Computed properties of SnCd2Te3 (Ama2)

This crystal was modelled from MgCd2Te3 (Cc) by replacing Mg by Sn.

How was it computed?
Structure relaxed by PBEsol in our DFT code. Relaxed separately: the hybrid HISS+SOC (our DFT code) and the machine-learned potential PET-OMat-S.

Computing times, on virtual CPUs of a shared AMD EPYC server
Method | k-points | One run
PBEsol (our DFT code) | 4×4×3 | 52 s on 1 CPU
r2SCAN (our DFT code) | 4×4×3 | 57 s on 1 CPU
mTASK (VASP) | 4×4×3 | not given
HSE06 (VASP) | 2×2×2 | not given
HISS+SOC (our DFT code) | 3×3×3 | 4.3 min on 12 CPUs
PET-OMat-S | n/a | under 1 s on 1 CPU
One run is the wall time to compute the 12-atom cell from scratch, at fixed geometry with those k-points, plus any analysis of its bands, orbitals and charges, which differs between methods. Semilocal runs correct the energies, forces and stresses of HISS+SOC (our DFT code) for a coarse k-mesh, and a single run's time leaves them out.

The cell's proportions changed by 100% as it relaxed. To within 0.02 Å, the relaxed crystal has the higher symmetry Cmcm. In a test of crystals so near a higher symmetry, about one in twenty had stopped over 1 meV per atom short of its minimum. HISS is a doubly range-separated hybrid on PBE, with exact exchange only at middle range.

Where are the atoms?
The crystal is orthorhombic (Ama2). Its primitive cell in POSCAR format:
SnCd2Te3
1.0
3.0225 -9.1228 0.5179
3.0225 9.1228 0.5179
-1.0213 0 5.9598
Sn Cd Te
2 4 6
Direct
0.9772 0.1479 0.9374
0.1479 0.9772 0.4374
0.8093 0.3126 0.4374
0.3126 0.8093 0.9374
0.6456 0.4805 0.9374
0.4805 0.6456 0.4374
0.4783 0.6444 0.9374
0.6444 0.4783 0.4374
0.3135 0.8087 0.4374
0.8087 0.3135 0.9374
0.149 0.9745 0.9374
0.9745 0.149 0.4374

Cd has 6 Te at 3.00 to 3.08 Å; Sn has 6 Te at 3.02 to 3.15 Å.

What is known of its stability?
At 0 K, PBEsol finds no imaginary vibration at the zone centre.

What does the calculation predict?
Formation energy (eV/atom): PBEsol gives −0.287, PET-OMat-S gives −0.292
Volume per atom (Å³): PBEsol gives 28.19, HISS+SOC gives 28.90, PET-OMat-S gives 30.07
Bulk modulus (GPa): PBEsol gives 52, PET-OMat-S gives 43
Shear modulus (GPa): PBEsol gives 24, PET-OMat-S gives 20
Debye temperature from elasticity (K): PBEsol gives 201, PET-OMat-S gives 184
Highest TO phonon at Γ (cm⁻¹): PBEsol gives 122, PET-OMat-S gives 105

It has no band gap in PBEsol. It has none in HISS+SOC either.